Relaxed structures: La2IrGe

In La2IrGe, every La atom was replaced by Ce, Pr, Nd or Sm. Each began in the structure of La2IrGe, and the atoms and the lattice relaxed within its symmetry.

Ce2IrGe (P21/m), held on the lattice of La2IrGe, spin-polarized, relaxed in PBEsol (VASP):
{"group": "P2_1/m", "cell": {"a": 5.99, "b": 4.187, "c": 8.401, "beta": 109.58}, "sites": [["Ce", "2e", 0.1771, 0.75, 0.4042], ["Ce", "2e", 0.2717, 0.25, 0.0495], ["Ge", "2e", 0.3644, 0.25, 0.7067], ["Ir", "2e", 0.1178, 0.75, 0.7956]]}
